Monoclinic Pb4Bi4Se5Te5 from first principles

The starting structure is that of Pb2Bi2Se5 (P-3m1), with half of the Se replaced by Te in one ordered arrangement.

Structure relaxed by r2SCAN+rVV10 in the program VASP. Also run on that structure: the hybrid HSE06@PBE (GPAW). Relaxed separately: rev-vdW-DF2 (Quantum ESPRESSO).

Computing times, on virtual CPUs of a shared Intel Xeon server
Method | k-points | One run
r2SCAN+rVV10 (VASP) | 3×5×1 | not given
rev-vdW-DF2 (Quantum ESPRESSO) | 3×5×1 | 7 min on 8 CPUs
r2SCAN (VASP) | 3×5×1 | not given
HSE06@PBE (GPAW) | 2×3×1 | not given
One run is the wall time to compute the 18-atom cell from scratch, at fixed geometry with those k-points, plus any analysis of its bands, orbitals and charges, which differs between methods.

Spin-orbit coupling is left out of the properties listed below, though the crystal holds Bi, Pb and Te.

Monoclinic, Pm (No. 6), with a = 7.536 Å, b = 4.357 Å, c = 17.418 Å, β = 90.2°
Se 1b (0.165, 1/2, 0.4132), 1a (0.000, 0, 0.0025), 1a (0.672, 0, 0.4176), 1b (0.832, 1/2, 0.2245), 1b (0.830, 1/2, 0.5786)
Te 1a (0.335, 0, 0.2173), 1b (0.166, 1/2, 0.7783), 1a (0.332, 0, 0.5664), 1a (0.666, 0, 0.7865), 1b (0.501, 1/2, 0.0073)
Pb 1a (0.325, 0, 0.8948), 1b (0.149, 1/2, 0.1079), 1b (0.840, 1/2, 0.8966), 1a (0.687, 0, 0.1175)
Bi 1a (0.997, 0, 0.3318), 1a (0.991, 0, 0.6621), 1b (0.507, 1/2, 0.3342), 1b (0.506, 1/2, 0.6630)

Band gap (eV): r2SCAN+rVV10 gives 0.85, HSE06@PBE gives 1.03, rev-vdW-DF2 gives 0.51
Formation energy (eV/atom): r2SCAN+rVV10 gives −0.432, rev-vdW-DF2 gives −0.367
Volume per atom (Å³): r2SCAN+rVV10 gives 31.77, rev-vdW-DF2 gives 31.77
Harmonic-mean electron mass (m_e): r2SCAN+rVV10 gives 0.221

In r2SCAN+rVV10 the gap is direct; the valence edge is mainly Se p and Te p. The tight-binding model GFN1-xTB disagrees on the volume per atom, giving 28.13 Å³.